Relaxed structures: TiNbAlC

Biaxial strain was applied to TiNbAlC in the (0001) plane. Positive strain is tensile. The atoms and the rest of the lattice relaxed, so that the only stress is the imposed one.

TiNbAlC (P-3m1), -0.75% biaxial strain in the (0001) plane, relaxed in PBEsol (GPAW):
{"group": "P-3m1", "cell": {"a": 3.04, "c": 13.833}, "sites": [["Al", "2d", "1/3", "2/3", 0.7541], ["C", "1a", 0, 0, 0], ["C", "1b", 0, 0, 0.5], ["Nb", "2d", "1/3", "2/3", 0.4097], ["Ti", "2d", "1/3", "2/3", 0.0825]]}

TiNbAlC (P-3m1), +0.75% biaxial strain in the (0001) plane, relaxed in PBEsol (GPAW):
{"group": "P-3m1", "cell": {"a": 3.086, "c": 13.71}, "sites": [["Al", "2d", "1/3", "2/3", 0.754], ["C", "1a", 0, 0, 0], ["C", "1b", 0, 0, 0.5], ["Nb", "2d", "1/3", "2/3", 0.4105], ["Ti", "2d", "1/3", "2/3", 0.0824]]}

TiNbAlC (P-3m1), +1.5% biaxial strain in the (0001) plane, relaxed in PBEsol (GPAW):
{"group": "P-3m1", "cell": {"a": 3.109, "c": 13.648}, "sites": [["Al", "2d", "1/3", "2/3", 0.7539], ["C", "1a", 0, 0, 0], ["C", "1b", 0, 0, 0.5], ["Nb", "2d", "1/3", "2/3", 0.411], ["Ti", "2d", "1/3", "2/3", 0.0823]]}

TiNbAlC (P-3m1), +1.5% biaxial strain in the (0001) plane, other dimensions held, relaxed in PBEsol (GPAW):
{"group": "P-3m1", "cell": {"a": 3.109, "c": 13.772}, "sites": [["Al", "2d", "1/3", "2/3", 0.7536], ["C", "1a", 0, 0, 0], ["C", "1b", 0, 0, 0.5], ["Nb", "2d", "1/3", "2/3", 0.4114], ["Ti", "2d", "1/3", "2/3", 0.0819]]}
